Relaxed structures from a DFT study of interstitial Ru in TeO2 (P41212)

They can include metastable forms and reference structures, such as a clean host or a free molecule. Learned potentials proposed many of the starting structures, and made any amorphous part.

A periodic cell (O32RuTe16, charge +1, net moment 1 μB), relaxed in HSE06:
49
Lattice="-9.6885 0 0 0 -9.6885 0 -4.8443 -4.8443 7.7035" pbc="T T T"
Te -9.487 -4.695 0.04
O -2.857 -5.754 0.482
O -7.975 -1.079 0.508
O -3.115 -1.027 0.634
Ru -5.828 -6.751 0.729
O -7.954 -6.122 0.78
O -4.238 -8.077 1.023
O -9.281 -8.434 1.386
O -8.92 -3.556 1.414
O -4.196 -3.521 1.431
Te -2.459 -6.981 1.846
Te -7.415 -2.22 1.888
Te -2.571 -2.241 1.996
Te -7.76 -7.41 2.192
O -6.078 -10.26 2.422
O -10.833 -5.558 2.443
O -10.989 -10.387 2.463
O -6.118 -5.765 2.584
O -8.505 -11.395 3.318
O -3.604 -6.542 3.261
O -3.705 -11.418 3.394
O -8.649 -6.553 3.656
Te -9.849 -9.833 3.835
Te -4.936 -5.035 3.819
Te -5.011 -9.823 3.878
Te -9.854 -4.956 3.942
O -11.574 -3.582 4.182
O -11.368 -8.47 4.342
O -6.567 -3.702 4.262
O -6.528 -8.468 4.397
O -10.405 -10.945 5.203
O -5.608 -10.943 5.251
O -5.395 -6.085 5.311
O -10.578 -5.92 5.371
Te -12.049 -12.209 5.639
Te -7.137 -12.321 5.671
Te -11.965 -7.463 5.796
Te -7.011 -7.374 5.825
O -8.378 -8.911 6.24
O -8.372 -4.353 6.157
O -13.299 -4.095 6.268
O -13.146 -9.137 6.351
O -10.797 -12.896 6.872
O -6.058 -12.864 7.1
O -10.794 -7.969 7.173
O -5.883 -7.989 7.196
Te -9.478 -14.455 7.61
Te -14.457 -14.412 7.587
Te -9.421 -9.478 7.685

A periodic cell (O32RuTe16), relaxed in HSE06:
49
Lattice="-9.6885 0 0 0 -9.6885 0 -4.8443 -4.8443 7.7035" pbc="T T T"
Te -9.439 -4.786 0.086
O -2.818 -5.787 0.523
O -8.024 -1.215 0.45
O -3.11 -0.935 0.668
Ru -6.035 -6.778 0.87
O -8.116 -6.166 0.866
O -4.312 -8.051 1.104
O -9.288 -8.603 1.211
O -4.096 -3.492 1.342
O -8.949 -3.608 1.48
Te -2.472 -7.02 1.886
Te -7.46 -2.283 1.889
Te -2.564 -2.198 1.994
Te -7.831 -7.624 2.237
O -5.99 -5.341 2.349
O -6.151 -10.226 2.429
O -11.031 -10.359 2.539
O -10.675 -5.788 2.508
O -8.545 -11.408 3.312
O -3.778 -11.421 3.342
O -3.598 -6.461 3.267
Te -5.034 -9.795 3.847
O -8.281 -6.286 3.796
Te -4.916 -4.9 3.753
Te -9.86 -9.853 3.894
Te -9.713 -5.026 3.971
O -6.606 -3.607 4.222
O -11.593 -3.539 4.165
O -11.368 -8.468 4.37
O -6.503 -8.419 4.363
O -5.62 -10.895 5.243
O -5.482 -6.031 5.171
O -10.435 -10.947 5.279
O -10.509 -5.982 5.388
Te -12.098 -12.256 5.647
Te -7.149 -12.266 5.666
Te -11.935 -7.462 5.835
Te -6.985 -7.329 5.813
O -8.371 -8.956 6.202
O -8.434 -4.266 6.193
O -13.284 -4.228 6.172
O -13.066 -9.174 6.442
O -10.904 -12.917 6.951
O -6.031 -12.898 7.009
O -5.824 -7.969 7.128
O -10.757 -7.982 7.196
Te -4.811 -4.842 7.453
Te -9.521 -14.401 7.659
Te -9.395 -9.501 7.669

A periodic cell (O32RuTe16, charge -1, net moment 1 μB), relaxed in HSE06:
49
Lattice="-9.6885 0 0 0 -9.6885 0 -4.8443 -4.8443 7.7035" pbc="T T T"
Te -4.451 -9.681 0.012
Te -9.552 -4.755 -0.001
O -7.845 -1.213 0.3
O -2.664 -1.228 0.408
O -3.196 -6.199 0.55
O -8.363 -6.247 0.929
O -8.987 -3.579 1.349
O -3.959 -3.636 1.258
O -3.946 -8.692 1.553
Te -7.438 -2.231 1.807
Te -2.437 -2.308 1.886
Te -2.551 -7.164 2.034
O -9.256 -8.597 2.221
O -6.272 -10.21 2.335
Te -7.597 -7.262 2.542
O -11.014 -5.455 2.521
O -6.338 -5.748 2.648
O -11.16 -10.408 2.735
O -3.992 -11.446 2.863
O -8.614 -11.392 3.157
O -3.713 -6.68 3.398
Te -4.963 -9.91 3.627
Te -9.758 -9.692 3.759
O -8.682 -6.511 3.845
Te -5.071 -4.984 3.925
Te -10.062 -4.792 3.98
O -6.758 -8.304 4.21
O -11.513 -3.415 4.2
O -11.332 -8.348 4.298
O -6.584 -3.652 4.346
O -5.639 -10.897 5.059
O -5.683 -6.119 5.294
Te -12.184 -11.697 5.372
O -10.504 -10.837 5.431
O -10.722 -5.823 5.401
O -3.961 -4.342 5.597
Te -7.111 -12.254 5.776
Te -11.947 -7.427 5.805
Te -7.149 -7.361 5.842
O -8.241 -9.196 6.296
O -13.042 -9.296 6.442
O -8.084 -4.267 6.382
O -5.831 -8.065 6.967
O -10.663 -7.965 7.048
O -10.418 -13.124 7.078
O -5.832 -12.559 7.126
Te -14.105 -14.036 7.449
Te -9.446 -9.611 7.642
Ru -12.078 -12.45 7.693

A periodic cell (O32RuTe16, charge -2), relaxed in HSE06:
49
Lattice="-9.6885 0 0 0 -9.6885 0 -4.8443 -4.8443 7.7035" pbc="T T T"
Te -9.553 -4.764 0.049
O -7.796 -1.345 0.301
O -2.696 -1.267 0.397
O -3.181 -6.233 0.541
O -8.476 -6.222 0.988
O -3.949 -3.685 1.262
O -9.044 -3.592 1.426
O -3.932 -8.729 1.562
Te -7.451 -2.28 1.853
Te -2.451 -2.31 1.892
Te -2.564 -7.195 2.041
O -9.284 -8.579 2.191
O -6.29 -10.242 2.355
Te -7.664 -7.252 2.476
O -11.029 -5.472 2.538
O -6.402 -5.713 2.632
O -11.177 -10.392 2.715
O -4.014 -11.468 2.857
O -8.636 -11.389 3.179
O -3.752 -6.681 3.364
Te -4.991 -9.914 3.645
Te -9.786 -9.691 3.766
O -8.691 -6.549 3.86
Te -5.101 -4.946 3.873
Te -10.068 -4.804 3.988
O -6.696 -8.322 4.207
O -11.471 -3.393 4.175
O -11.368 -8.354 4.318
O -6.612 -3.636 4.338
O -5.648 -10.904 5.081
O -5.643 -6.085 5.265
Te -12.2 -11.718 5.383
O -10.505 -10.818 5.38
O -10.758 -5.802 5.416
O -4.013 -4.154 5.487
Te -7.123 -12.275 5.807
Te -7.083 -7.36 5.815
Te -11.959 -7.448 5.855
O -8.197 -9.216 6.301
O -8.032 -4.32 6.383
O -12.997 -9.281 6.54
O -10.605 -7.976 7.02
O -5.77 -8.032 6.951
O -10.306 -13.059 7.069
O -5.85 -12.553 7.16
Te -13.975 -13.909 7.403
Te -9.423 -9.637 7.621
Te -9.307 -14.518 7.695
Ru -12.034 -12.431 7.681

A periodic cell (O32RuTe16, charge +2, net moment 2 μB), relaxed in HSE06:
49
Lattice="-9.6885 0 0 0 -9.6885 0 -4.8443 -4.8443 7.7035" pbc="T T T"
Ru -7.048 -9.422 0.545
O -7.998 -6.008 0.508
O -3.128 -6.014 0.476
O -3.001 -1.287 0.46
O -8.175 -1.345 0.688
O -3.96 -8.545 1.357
O -9.076 -3.698 1.45
O -4.157 -3.606 1.408
O -9.176 -8.536 1.46
Te -2.565 -7.043 1.933
Te -7.474 -6.983 2.01
Te -7.559 -2.549 2.012
Te -2.603 -2.362 1.995
O -6.175 -10.319 2.298
O -11.034 -10.43 2.486
O -6.214 -5.488 2.474
O -11.137 -5.398 2.505
O -3.807 -11.415 3.267
O -3.828 -6.643 3.267
O -8.695 -6.525 3.328
O -8.581 -11.572 3.426
Te -5.032 -9.762 3.698
Te -9.882 -9.834 3.807
Te -4.974 -5.006 3.828
Te -9.951 -4.927 3.876
O -6.587 -8.387 4.24
O -11.383 -8.504 4.338
O -6.513 -3.567 4.273
O -11.522 -3.59 4.399
O -5.632 -10.799 5.141
O -10.407 -10.902 5.306
O -10.443 -6.045 5.282
O -5.529 -5.981 5.304
Te -7.124 -12.15 5.64
Te -11.922 -12.1 5.792
Te -11.95 -7.438 5.783
Te -7.113 -7.43 5.76
O -8.196 -4.185 6.236
O -13.207 -9.05 6.289
O -8.379 -8.996 6.255
O -13.155 -4.233 6.638
O -5.891 -12.614 7.042
O -5.937 -7.989 7.11
O -10.809 -12.783 7.17
O -10.812 -7.941 7.177
Te -14.41 -9.57 7.613
Te -9.245 -4.818 7.638
Te -5.042 -14.256 7.665
Te -9.508 -9.53 7.663

A periodic cell (O32RuTe16, charge -1, net moment 1 μB), relaxed in HSE06:
49
Lattice="-9.6885 0 0 0 -9.6885 0 -4.8443 -4.8443 7.7035" pbc="T T T"
Te -9.52 -4.638 0.02
Te -4.383 -4.537 0.013
O -2.557 -5.691 0.644
O -8.026 -1.127 0.573
Ru -5.808 -6.678 0.723
O -7.751 -6.081 0.679
O -3.38 -0.997 0.699
O -4.179 -7.948 0.956
O -9.255 -8.43 1.077
O -8.899 -3.592 1.481
Te -7.448 -2.255 1.949
Te -7.789 -7.535 1.977
Te -2.247 -6.978 1.954
O -4.614 -3.867 2.017
Te -2.551 -2.116 2.053
O -10.897 -10.545 2.258
O -6.051 -10.205 2.422
O -5.959 -6.061 2.612
O -10.425 -5.922 2.639
O -3.414 -6.369 3.289
O -8.441 -11.351 3.435
O -3.656 -11.204 3.456
Te -4.858 -4.905 3.607
Te -5.064 -9.688 3.896
Te -9.766 -9.741 3.995
O -11.691 -3.558 4.046
O -6.667 -3.622 4.129
Te -9.637 -5.039 4.195
O -6.597 -8.433 4.348
O -8.323 -6.383 4.313
O -11.303 -8.316 4.39
O -10.807 -10.906 4.964
O -5.66 -10.888 5.229
O -5.699 -6.057 5.354
Te -12.192 -12.219 5.508
O -10.668 -5.832 5.539
Te -7.143 -12.27 5.595
O -8.783 -9.472 5.613
Te -7.088 -7.25 5.734
Te -11.986 -7.434 5.886
O -8.498 -4.359 6.187
O -13.209 -4.328 6.197
O -13.145 -9.14 6.327
O -10.812 -12.686 6.737
O -6.02 -12.984 6.893
O -5.827 -8.082 7.163
O -10.832 -7.976 7.253
Te -4.788 -4.864 7.435
Te -9.608 -14.343 7.686

A periodic cell (O32RuTe16, charge -3, net moment 1 μB), relaxed in HSE06:
49
Lattice="-9.6885 0 0 0 -9.6885 0 -4.8443 -4.8443 7.7035" pbc="T T T"
Te -4.5 -9.654 0.01
Te -9.539 -4.724 0.123
O -7.684 -1.394 0.346
O -2.847 -1.337 0.361
O -3.211 -6.274 0.508
O -8.48 -6.227 0.986
O -4.021 -3.781 1.271
O -8.956 -3.647 1.536
O -3.913 -8.727 1.565
Te -2.497 -2.368 1.882
Te -7.368 -2.247 1.934
O -9.382 -8.581 2.009
Te -2.575 -7.195 2.031
Te -7.699 -7.319 2.442
O -6.295 -10.221 2.497
O -11.097 -5.388 2.477
O -11.21 -10.392 2.629
O -6.408 -5.754 2.623
O -4.068 -1.857 2.798
O -8.65 -11.342 3.173
O -3.763 -6.661 3.344
Te -9.818 -9.676 3.674
O -8.894 -6.435 3.746
Te -4.937 -9.954 3.776
Te -5.119 -4.938 3.849
Te -10.045 -4.833 3.924
O -11.572 -3.273 4.053
O -11.418 -8.331 4.28
O -6.685 -3.703 4.348
O -6.26 -8.528 4.531
O -5.571 -11.07 5.136
Te -12.219 -11.652 5.303
O -10.479 -10.772 5.254
O -5.566 -6.067 5.294
O -10.878 -5.721 5.378
O -4.084 -4.005 5.442
Te -7.127 -12.32 5.832
Te -11.946 -7.408 5.837
Te -6.935 -7.408 5.87
O -8.106 -9.234 6.338
O -8.054 -4.352 6.392
O -13.018 -9.233 6.591
O -10.531 -7.971 6.908
O -10.271 -12.985 7.064
O -5.901 -12.63 7.231
O -5.73 -7.856 7.215
Te -13.937 -13.881 7.38
Ru -12.022 -12.374 7.642
Te -9.417 -9.677 7.567

A periodic cell (O32RuTe16, charge -4), relaxed in HSE06:
49
Lattice="-9.6885 0 0 0 -9.6885 0 -4.8443 -4.8443 7.7035" pbc="T T T"
Te -4.705 -0.083 0.026
O -6.371 -3.443 0.143
Te -4.871 -4.578 0.405
O -7.803 -1.124 0.647
O -3.56 -1.463 0.733
O -9.394 -3.237 1.069
O -8.823 -8.075 1.272
Ru -5.38 -6.75 1.443
Te -7.815 -6.436 1.484
O -4.517 -8.815 1.632
Te -2.722 -7.034 1.704
Te -7.596 -2.439 1.94
O -10.921 -5.714 2.113
O -4.233 -3.789 2.062
Te -2.601 -2.401 2.147
O -6.011 -10.925 2.481
O -11.154 -10.477 2.55
O -8.663 -11.399 3.341
O -8.405 -6.741 3.437
O -5.657 -6.124 3.392
Te -9.926 -4.912 3.522
O -3.616 -11.528 3.631
Te -5.065 -9.953 3.756
Te -9.879 -9.732 3.812
O -11.252 -3.624 3.781
O -6.677 -8.714 3.897
O -3.188 -6.437 4.068
Te -4.725 -4.82 4.309
O -11.479 -8.552 4.384
O -6.449 -3.844 4.423
Te -7.429 -7.411 5.035
O -10.382 -5.842 5.07
O -5.722 -10.804 5.307
O -10.271 -10.722 5.35
O -8.885 -8.441 5.471
Te -12.051 -7.232 5.558
Te -7.08 -12.329 5.879
Te -11.712 -12.143 5.946
O -3.984 -8.447 5.936
O -5.019 -5.716 5.981
O -12.739 -13.832 6.607
O -8.061 -4.329 6.748
O -5.541 -12.858 6.816
O -6.558 -8.282 6.914
O -12.639 -10.985 7.07
O -10.33 -12.571 7.213
Te -5.033 -9.215 7.326
O -7.369 -11.233 7.592
Te -14.215 -14.334 7.684

A periodic cell (O32RuTe16, charge +5, net moment 1 μB), relaxed in DD-RSH-CAM:
49
Lattice="-9.6885 0 0 0 -9.6885 0 -4.8443 -4.8443 7.7035" pbc="T T T"
O -3.46 -6.283 0.338
O -8.003 -1.341 0.409
O -3.09 -1.181 0.435
O -8.207 -6.19 0.467
O -4.122 -3.544 1.228
Ru -4.603 -6.982 1.307
O -9.129 -8.713 1.362
O -4.203 -8.739 1.437
O -9.032 -3.66 1.395
Te -7.931 -7.322 1.883
Te -7.48 -2.359 1.866
Te -2.639 -2.288 1.906
O -5.78 -5.796 2.254
O -6.353 -10.442 2.469
O -11.151 -10.41 2.614
Te -1.731 -7.12 2.638
O -3.615 -6.728 2.935
O -11.279 -5.278 2.998
O -9.258 -6.763 3.065
O -3.903 -11.535 3.172
O -8.687 -11.619 3.279
Te -5.082 -9.984 3.743
Te -4.868 -4.94 3.745
Te -9.745 -10.081 3.76
Te -9.879 -4.678 4.172
O -6.535 -8.544 4.319
O -11.426 -7.989 4.33
O -6.473 -3.878 4.253
O -11.173 -3.364 4.635
O -5.243 -6.116 5.099
O -5.568 -11.076 5.177
O -10.346 -10.721 5.384
O -10.439 -5.826 5.493
Te -6.973 -12.377 5.644
Te -6.988 -7.363 5.645
Te -12.156 -7.098 5.907
Te -11.86 -12.049 6.067
O -8.38 -8.715 6.19
O -8.517 -4.209 6.266
O -13.048 -8.82 6.373
O -13.031 -4.055 6.409
O -5.904 -12.928 7.034
O -5.882 -7.836 7.068
O -10.825 -7.595 7.133
Te -9.7 -9.112 7.402
O -10.714 -12.562 7.478
Te -4.696 -4.759 7.456
Te -14.395 -9.377 7.571
Te -9.507 -5.012 7.601

A periodic cell (O32RuTe16, charge +4, net moment 2 μB), relaxed in DD-RSH-CAM:
49
Lattice="-9.6885 0 0 0 -9.6885 0 -4.8443 -4.8443 7.7035" pbc="T T T"
O -3.048 -1.212 0.428
O -8.123 -6.096 0.498
O -7.98 -1.185 0.489
O -3.355 -6.293 0.851
O -4.105 -8.716 1.289
O -4.166 -3.472 1.262
O -9.09 -8.557 1.422
O -9.005 -3.575 1.354
Ru -4.959 -7.05 1.46
Te -7.791 -7.233 1.895
Te -7.473 -2.278 1.89
Te -2.623 -2.293 1.927
Te -2.196 -7.18 2.285
O -5.912 -5.522 2.33
O -11.092 -10.407 2.513
O -6.264 -10.4 2.462
O -11.265 -5.46 2.788
O -3.906 -6.95 3.092
O -3.822 -11.512 3.241
O -8.647 -11.49 3.291
O -8.789 -6.614 3.279
Te -9.791 -9.981 3.751
Te -5.059 -9.937 3.787
Te -5.012 -4.808 3.838
Te -9.891 -4.865 3.989
O -11.505 -8.106 4.17
O -6.508 -8.488 4.298
O -6.528 -3.678 4.269
O -11.239 -3.518 4.579
O -5.599 -10.998 5.217
O -5.448 -5.983 5.176
O -10.403 -10.743 5.316
O -10.387 -5.97 5.367
Te -7.015 -7.38 5.672
Te -7.04 -12.3 5.767
Te -12.061 -7.273 5.752
Te -11.861 -12.125 5.958
O -8.396 -4.26 6.184
O -13.107 -8.921 6.287
O -8.247 -8.915 6.278
O -13.077 -4.066 6.419
O -10.779 -7.847 7.003
O -5.837 -7.837 7.04
O -5.924 -12.883 7.089
O -10.677 -12.578 7.373
Te -9.576 -9.265 7.491
Te -9.406 -4.999 7.536
Te -14.335 -14.44 7.575
Te -14.381 -9.39 7.583

A periodic cell (O32RuTe16, charge +3, net moment 1 μB), relaxed in DD-RSH-CAM:
49
Lattice="-9.6885 0 0 0 -9.6885 0 -4.8443 -4.8443 7.7035" pbc="T T T"
O -3.062 -1.243 0.425
O -8.114 -6.087 0.5
O -7.976 -1.177 0.499
O -3.342 -6.293 0.768
O -4.053 -8.704 1.294
O -4.16 -3.51 1.305
O -9.045 -8.534 1.413
Ru -5.032 -7.048 1.45
O -8.992 -3.577 1.367
Te -7.738 -7.205 1.901
Te -7.475 -2.257 1.911
Te -2.621 -2.292 1.932
Te -2.276 -7.123 2.169
O -6.044 -5.51 2.4
O -11.079 -10.402 2.488
O -6.251 -10.38 2.472
O -11.216 -5.436 2.695
O -3.892 -6.845 3.107
O -3.814 -11.487 3.242
O -8.652 -11.454 3.292
O -8.765 -6.614 3.279
Te -9.826 -9.93 3.758
Te -5.051 -9.912 3.8
Te -5.04 -4.839 3.836
Te -9.892 -4.881 3.953
O -11.475 -8.211 4.204
O -6.509 -8.483 4.327
O -6.542 -3.662 4.295
O -11.266 -3.535 4.524
O -5.592 -10.98 5.222
O -5.478 -5.982 5.212
O -10.406 -10.762 5.299
O -10.401 -5.983 5.325
Te -7.017 -7.38 5.705
Te -12.019 -7.331 5.732
Te -7.052 -12.297 5.783
Te -11.867 -12.152 5.921
O -8.372 -4.251 6.204
O -13.119 -8.957 6.304
O -8.223 -8.941 6.324
O -13.093 -4.084 6.392
O -10.757 -7.878 7.018
O -5.913 -12.867 7.1
O -5.831 -7.836 7.065
O -10.694 -12.637 7.311
Te -9.557 -9.308 7.53
Te -14.325 -14.429 7.588
Te -14.378 -9.406 7.607
Te -9.405 -4.957 7.564

A periodic cell (O32RuTe16, charge +2), relaxed in DD-RSH-CAM:
49
Lattice="-9.6885 0 0 0 -9.6885 0 -4.8443 -4.8443 7.7035" pbc="T T T"
Ru -7.018 -9.525 0.432
O -7.976 -5.963 0.524
O -3.126 -5.998 0.518
O -3.134 -1.233 0.469
O -8.164 -1.456 0.649
O -8.749 -8.681 1.178
O -3.999 -8.502 1.384
O -4.135 -3.588 1.38
O -9.085 -3.717 1.497
Te -2.593 -7.001 1.975
Te -7.425 -6.937 1.996
Te -2.666 -2.294 1.972
Te -7.614 -2.521 2.057
O -6.291 -10.268 2.353
O -11.064 -10.386 2.475
O -6.26 -5.422 2.548
O -11.193 -5.395 2.561
O -3.866 -11.381 3.22
O -8.785 -6.563 3.181
O -3.879 -6.585 3.253
O -8.657 -11.54 3.43
Te -5.108 -9.755 3.704
Te -9.927 -9.849 3.81
Te -4.996 -4.965 3.848
Te -9.939 -4.981 3.869
O -6.572 -8.395 4.322
O -6.549 -3.572 4.327
O -11.408 -8.532 4.374
O -11.404 -3.584 4.44
O -5.658 -10.825 5.126
O -10.417 -6.111 5.244
O -10.446 -10.876 5.299
O -5.533 -5.92 5.327
Te -7.067 -12.162 5.696
Te -11.897 -12.124 5.796
Te -11.915 -7.452 5.8
Te -7.125 -7.469 5.818
O -8.344 -8.998 6.296
O -8.263 -4.147 6.304
O -13.206 -9 6.352
O -13.066 -4.377 6.461
O -5.795 -12.727 6.992
O -10.755 -7.978 7.141
O -5.943 -7.981 7.146
O -10.847 -12.661 7.241
Te -4.912 -14.374 7.513
Te -9.307 -14.421 7.679
Te -14.367 -9.557 7.662
Te -9.496 -9.514 7.673

A periodic cell (O32RuTe16, charge +1, net moment 1 μB), relaxed in DD-RSH-CAM:
49
Lattice="-9.6885 0 0 0 -9.6885 0 -4.8443 -4.8443 7.7035" pbc="T T T"
Te -9.457 -4.678 0.037
O -2.9 -5.739 0.518
O -8 -1.034 0.568
Ru -5.828 -6.738 0.735
O -3.112 -0.981 0.659
O -7.967 -6.099 0.784
O -4.22 -8.079 1.026
O -9.283 -8.394 1.368
O -8.912 -3.537 1.386
O -4.168 -3.465 1.382
Te -2.481 -6.947 1.859
Te -7.44 -2.192 1.899
Te -2.589 -2.211 1.978
Te -7.787 -7.385 2.166
O -10.995 -10.391 2.477
O -6.106 -10.294 2.453
O -10.907 -5.517 2.457
O -6.13 -5.782 2.605
O -8.532 -11.396 3.308
O -3.629 -6.54 3.251
O -3.71 -11.406 3.359
O -8.718 -6.55 3.562
Te -9.871 -9.859 3.839
Te -4.963 -5.064 3.824
Te -5.025 -9.858 3.875
Te -9.9 -4.967 3.926
O -11.564 -3.621 4.225
O -6.556 -3.745 4.3
O -11.362 -8.5 4.359
O -6.509 -8.512 4.421
O -10.431 -10.969 5.181
O -5.603 -10.993 5.213
O -5.399 -6.125 5.286
O -10.58 -5.963 5.324
Te -7.114 -12.35 5.677
Te -12.024 -12.242 5.653
Te -11.94 -7.482 5.786
Te -6.971 -7.405 5.815
O -8.349 -4.326 6.192
O -8.343 -8.905 6.272
O -13.268 -4.091 6.321
O -13.115 -9.123 6.379
O -10.768 -12.89 6.863
O -6.028 -12.866 7.08
O -10.758 -7.97 7.127
O -5.849 -8.001 7.163
Te -14.441 -14.383 7.607
Te -9.444 -14.424 7.619
Te -9.406 -9.443 7.682

A periodic cell (O32RuTe16), relaxed in DD-RSH-CAM:
49
Lattice="-9.6885 0 0 0 -9.6885 0 -4.8443 -4.8443 7.7035" pbc="T T T"
Te -9.383 -4.798 0.102
O -8.057 -1.158 0.517
O -2.868 -5.758 0.571
O -3.12 -0.883 0.695
Ru -6.054 -6.764 0.894
O -8.11 -6.132 0.878
O -4.315 -8.029 1.105
O -9.296 -8.5 1.15
O -4.086 -3.432 1.31
O -8.935 -3.593 1.458
Te -2.5 -6.988 1.899
Te -7.488 -2.254 1.897
Te -2.583 -2.158 1.966
Te -7.85 -7.628 2.246
O -5.951 -5.328 2.345
O -11.016 -10.361 2.538
O -6.154 -10.261 2.454
O -10.722 -5.763 2.505
O -8.561 -11.404 3.308
O -3.76 -11.401 3.319
O -3.604 -6.446 3.27
O -8.3 -6.271 3.673
Te -4.93 -4.912 3.773
Te -9.885 -9.891 3.911
Te -5.045 -9.827 3.853
Te -9.749 -5.052 3.946
O -11.586 -3.607 4.209
O -6.615 -3.648 4.241
O -11.374 -8.52 4.396
O -6.494 -8.462 4.383
O -5.494 -6.062 5.141
O -5.617 -10.949 5.205
O -10.467 -11.004 5.252
O -10.484 -6.051 5.327
Te -12.096 -12.309 5.651
Te -7.134 -12.291 5.653
Te -11.902 -7.492 5.832
Te -6.948 -7.365 5.809
O -8.326 -8.953 6.247
O -13.284 -4.247 6.185
O -8.452 -4.213 6.223
O -13.018 -9.162 6.485
O -10.936 -12.922 6.98
O -6.027 -12.925 6.971
O -5.789 -7.97 7.092
O -10.712 -7.984 7.16
Te -4.797 -4.804 7.471
Te -9.515 -14.351 7.673
Te -9.371 -9.46 7.677

A periodic cell (O32RuTe16, charge -1, net moment 1 μB), relaxed in DD-RSH-CAM:
49
Lattice="-9.6885 0 0 0 -9.6885 0 -4.8443 -4.8443 7.7035" pbc="T T T"
Te -4.426 -9.652 0.019
Ru -7.251 -7.597 0.024
O -7.855 -1.192 0.293
O -2.591 -1.182 0.427
O -3.197 -6.152 0.595
O -8.387 -6.232 0.957
O -3.906 -3.566 1.202
O -8.971 -3.546 1.294
O -3.941 -8.656 1.532
Te -7.461 -2.209 1.78
Te -2.419 -2.255 1.881
Te -2.562 -7.135 2.041
O -6.276 -10.216 2.315
O -9.246 -8.562 2.307
Te -7.637 -7.256 2.565
O -11.043 -5.469 2.567
O -6.33 -5.785 2.671
O -3.975 -11.375 2.805
O -11.153 -10.405 2.78
O -8.626 -11.359 3.1
O -3.717 -6.679 3.396
Te -4.98 -9.924 3.59
Te -9.763 -9.703 3.786
O -8.682 -6.446 3.833
Te -5.096 -5.029 3.936
Te -10.101 -4.803 4.004
O -6.835 -8.289 4.202
O -11.289 -8.353 4.313
O -11.526 -3.447 4.261
O -6.574 -3.695 4.365
O -5.659 -10.934 4.974
O -5.726 -6.149 5.268
Te -12.187 -11.721 5.384
O -10.741 -5.858 5.393
O -10.538 -10.856 5.455
O -3.956 -4.437 5.629
Te -7.075 -12.272 5.753
Te -11.917 -7.448 5.798
Te -7.153 -7.389 5.847
O -8.235 -9.195 6.308
O -8.086 -4.211 6.412
O -13.026 -9.334 6.461
O -5.813 -8.117 6.885
O -10.649 -7.982 7.027
O -10.462 -13.189 7.104
O -5.784 -12.569 7.054
Te -14.094 -14.056 7.448
Te -14.371 -9.6 7.701
Te -9.416 -9.576 7.659

A periodic cell (O32RuTe16, charge -2), relaxed in DD-RSH-CAM:
49
Lattice="-9.6885 0 0 0 -9.6885 0 -4.8443 -4.8443 7.7035" pbc="T T T"
Te -4.428 -9.647 0.005
Te -9.531 -4.757 0.04
O -7.787 -1.321 0.285
O -2.624 -1.225 0.419
O -3.178 -6.183 0.587
O -8.493 -6.219 1.013
O -3.908 -3.61 1.221
O -9.013 -3.567 1.369
O -3.929 -8.676 1.538
Te -7.467 -2.247 1.824
Te -2.438 -2.25 1.897
Te -2.572 -7.169 2.049
O -6.298 -10.239 2.339
O -9.292 -8.542 2.278
Te -7.695 -7.244 2.488
O -11.042 -5.484 2.581
O -11.161 -10.376 2.746
O -6.403 -5.747 2.655
O -4.001 -11.378 2.807
O -8.654 -11.343 3.109
O -3.747 -6.676 3.362
Te -5.018 -9.91 3.618
Te -9.782 -9.689 3.784
O -8.687 -6.503 3.849
Te -5.13 -4.988 3.883
Te -10.101 -4.818 4.016
O -6.759 -8.333 4.209
O -11.336 -8.367 4.335
O -11.488 -3.447 4.252
O -6.606 -3.683 4.369
O -5.664 -10.941 5.002
O -5.684 -6.137 5.23
Te -12.176 -11.731 5.391
O -10.519 -10.85 5.386
O -10.759 -5.855 5.409
O -4.038 -4.269 5.51
Te -7.096 -12.28 5.786
Te -11.936 -7.464 5.845
Te -7.093 -7.396 5.816
O -8.188 -9.217 6.327
O -8.014 -4.254 6.437
O -12.988 -9.309 6.548
O -5.762 -8.083 6.89
O -10.604 -8.001 7.002
O -10.351 -13.132 7.069
O -5.804 -12.54 7.095
Te -14.004 -13.932 7.381
Te -9.394 -9.6 7.648
Ru -12.062 -12.438 7.699

A periodic cell (O32RuTe16, charge +2, net moment 2 μB), relaxed in DD-RSH-CAM:
49
Lattice="-9.6885 0 0 0 -9.6885 0 -4.8443 -4.8443 7.7035" pbc="T T T"
Ru -7.05 -9.434 0.522
O -8.014 -5.976 0.541
O -3.122 -5.971 0.508
O -2.975 -1.254 0.491
O -8.202 -1.332 0.709
O -3.937 -8.513 1.338
O -9.199 -8.492 1.439
O -9.093 -3.681 1.434
O -4.14 -3.562 1.369
Te -2.579 -7.01 1.935
Te -7.506 -6.956 2.014
Te -7.614 -2.534 1.997
Te -2.621 -2.341 1.998
O -6.173 -10.302 2.29
O -11.046 -10.453 2.521
O -6.238 -5.51 2.5
O -11.157 -5.405 2.539
O -3.822 -11.389 3.234
O -3.85 -6.623 3.233
O -8.711 -6.495 3.314
O -8.603 -11.568 3.408
Te -5.06 -9.776 3.684
Te -9.9 -9.862 3.821
Te -5.002 -5.033 3.828
Te -9.982 -4.948 3.893
O -6.588 -8.425 4.258
O -6.51 -3.604 4.298
O -11.372 -8.551 4.373
O -11.513 -3.618 4.433
O -5.654 -10.835 5.087
O -10.408 -10.938 5.29
O -10.462 -6.079 5.261
O -5.545 -6.039 5.261
Te -7.094 -12.163 5.626
Te -11.893 -12.126 5.801
Te -11.924 -7.473 5.784
Te -7.085 -7.455 5.754
O -13.182 -9.042 6.335
O -8.352 -8.991 6.277
O -8.142 -4.184 6.282
O -13.17 -4.216 6.639
O -5.861 -12.584 7.006
O -5.911 -8.008 7.077
O -10.807 -12.802 7.162
O -10.783 -7.955 7.15
Te -14.397 -9.557 7.618
Te -9.182 -14.497 7.656
Te -5.036 -14.198 7.661
Te -9.476 -9.503 7.663
